Relaxed structures: HfZrTi2W8

Biaxial strain was applied to HfZrTi2W8 in the (0001) plane. Positive strain is tensile. The atoms and the rest of the lattice relaxed, so that the only stress is the imposed one.

HfZrTi2W8 (P3m1), -2.4% biaxial strain in the (0001) plane, relaxed in PBE:
{"group": "P3m1", "cell": {"a": 5.253, "c": 8.809}, "sites": [["Hf", "1c", "2/3", "1/3", 0.0626], ["Ti", "1a", 0, 0, 0.5574], ["Ti", "1c", "2/3", "1/3", 0.4422], ["W", "1b", "1/3", "2/3", 0.4998], ["W", "1b", "1/3", "2/3", 0.9999], ["W", "3d", 0.1638, 0.3277, 0.2544], ["W", "3d", 0.5029, 0.0058, 0.7455], ["Zr", "1a", 0, 0, 0.9383]]}

HfZrTi2W8 (P3m1), -1.2% biaxial strain in the (0001) plane, relaxed in PBE:
{"group": "P3m1", "cell": {"a": 5.318, "c": 8.709}, "sites": [["Hf", "1c", "2/3", "1/3", 0.0628], ["Ti", "1a", 0, 0, 0.5574], ["Ti", "1c", "2/3", "1/3", 0.4422], ["W", "1b", "1/3", "2/3", 0.4998], ["W", "1b", "1/3", "2/3", 0.9999], ["W", "3d", 0.1636, 0.3272, 0.2544], ["W", "3d", 0.5031, 0.0063, 0.7455], ["Zr", "1a", 0, 0, 0.9381]]}

HfZrTi2W8 (P3m1), +1.2% biaxial strain in the (0001) plane, relaxed in PBE:
{"group": "P3m1", "cell": {"a": 5.447, "c": 8.523}, "sites": [["Hf", "1c", "2/3", "1/3", 0.0633], ["Ti", "1a", 0, 0, 0.5573], ["Ti", "1c", "2/3", "1/3", 0.4424], ["W", "1b", "1/3", "2/3", 0.4999], ["W", "1b", "1/3", "2/3", 0.9999], ["W", "3d", 0.1631, 0.3262, 0.2544], ["W", "3d", 0.5036, 0.0073, 0.7455], ["Zr", "1a", 0, 0, 0.9375]]}

HfZrTi2W8 (P3m1), +2.4% biaxial strain in the (0001) plane, relaxed in PBE:
{"group": "P3m1", "cell": {"a": 5.512, "c": 8.435}, "sites": [["Hf", "1c", "2/3", "1/3", 0.0635], ["Ti", "1a", 0, 0, 0.557], ["Ti", "1c", "2/3", "1/3", 0.4427], ["W", "1b", "1/3", "2/3", 0.4999], ["W", "1b", "1/3", "2/3", 0.9999], ["W", "3d", 0.1629, 0.3258, 0.2544], ["W", "3d", 0.5039, 0.0077, 0.7455], ["Zr", "1a", 0, 0, 0.9371]]}

HfZrTi2W8 (P3m1), +2.4% biaxial strain in the (0001) plane, other dimensions held, relaxed in PBE:
{"group": "P3m1", "cell": {"a": 5.512, "c": 8.613}, "sites": [["Hf", "1c", "2/3", "1/3", 0.0631], ["Ti", "1a", 0, 0, 0.5568], ["Ti", "1c", "2/3", "1/3", 0.4428], ["W", "1b", "1/3", "2/3", 0.4999], ["W", "1b", "1/3", "2/3", 0.9999], ["W", "3d", 0.1632, 0.3265, 0.2543], ["W", "3d", 0.5035, 0.007, 0.7457], ["Zr", "1a", 0, 0, 0.9376]]}
